Relaxed structures: Bi2S2Se

In Bi2S2Se, every Bi atom was replaced by Sc, Y, In or La. Each began in the structure of Bi2S2Se, and the atoms and the lattice relaxed within its symmetry.

Bi2S2Se (R-3m), relaxed in rev-vdW-DF2 (VASP):
{"group": "R-3m", "cell": {"a": 4.086, "c": 28.114}, "sites": [["Bi", "6c", 0, 0, 0.4038], ["S", "6c", 0, 0, 0.2123], ["Se", "3a", 0, 0, 0]]}

Bi2S2Se (R-3m), relaxed in optB88-vdW (SIESTA):
{"group": "R-3m", "cell": {"a": 4.144, "c": 27.793}, "sites": [["Bi", "6c", 0, 0, 0.405], ["S", "6c", 0, 0, 0.2095], ["Se", "3a", 0, 0, 0]]}

Sc2S2Se (R-3m), relaxed in rev-vdW-DF2 (VASP):
{"group": "R-3m", "cell": {"a": 3.771, "c": 27.054}, "sites": [["S", "6c", 0, 0, 0.2225], ["Sc", "6c", 0, 0, 0.4002], ["Se", "3a", 0, 0, 0]]}

Sc2S2Se (R-3m), relaxed in optB88-vdW (SIESTA):
{"group": "R-3m", "cell": {"a": 3.781, "c": 27.109}, "sites": [["S", "6c", 0, 0, 0.2224], ["Sc", "6c", 0, 0, 0.4003], ["Se", "3a", 0, 0, 0]]}

Y2S2Se (R-3m), relaxed in optB88-vdW (SIESTA):
{"group": "R-3m", "cell": {"a": 4.057, "c": 27.754}, "sites": [["S", "6c", 0, 0, 0.2214], ["Se", "3a", 0, 0, 0], ["Y", "6c", 0, 0, 0.4018]]}

In2S2Se (R-3m), relaxed in rev-vdW-DF2 (VASP):
{"group": "R-3m", "cell": {"a": 3.884, "c": 26.922}, "sites": [["In", "6c", 0, 0, 0.4037], ["S", "6c", 0, 0, 0.2178], ["Se", "3a", 0, 0, 0]]}

In2S2Se (R-3m), relaxed in r2SCAN+D3(BJ) (VASP):
{"group": "R-3m", "cell": {"a": 3.854, "c": 27.194}, "sites": [["In", "6c", 0, 0, 0.4026], ["S", "6c", 0, 0, 0.2202], ["Se", "3a", 0, 0, 0]]}

In2S2Se (R-3m), relaxed in optB88-vdW (SIESTA):
{"group": "R-3m", "cell": {"a": 3.937, "c": 26.907}, "sites": [["In", "6c", 0, 0, 0.4046], ["S", "6c", 0, 0, 0.2162], ["Se", "3a", 0, 0, 0]]}

La2S2Se (R-3m), relaxed in r2SCAN+D3(BJ) (VASP):
{"group": "R-3m", "cell": {"a": 4.371, "c": 27.78}, "sites": [["La", "6c", 0, 0, 0.4035], ["S", "6c", 0, 0, 0.2226], ["Se", "3a", 0, 0, 0]]}

La2S2Se (R-3m), relaxed in optB88-vdW (SIESTA):
{"group": "R-3m", "cell": {"a": 4.382, "c": 27.836}, "sites": [["La", "6c", 0, 0, 0.4038], ["S", "6c", 0, 0, 0.2205], ["Se", "3a", 0, 0, 0]]}

Y2S2Se (R-3m), held on the lattice of Bi2S2Se, relaxed in rev-vdW-DF2 (VASP):
{"group": "R-3m", "cell": {"a": 4.086, "c": 28.122}, "sites": [["S", "6c", 0, 0, 0.2242], ["Se", "3a", 0, 0, 0], ["Y", "6c", 0, 0, 0.4006]]}

Y2S2Se (R-3m), held on the lattice of Bi2S2Se, relaxed in r2SCAN+D3(BJ) (VASP):
{"group": "R-3m", "cell": {"a": 4.064, "c": 28.404}, "sites": [["S", "6c", 0, 0, 0.2248], ["Se", "3a", 0, 0, 0], ["Y", "6c", 0, 0, 0.4003]]}

Y2S2Se (R-3m), held on the lattice of Bi2S2Se, relaxed in optB88-vdW (SIESTA):
{"group": "R-3m", "cell": {"a": 4.144, "c": 27.792}, "sites": [["S", "6c", 0, 0, 0.2239], ["Se", "3a", 0, 0, 0], ["Y", "6c", 0, 0, 0.4013]]}
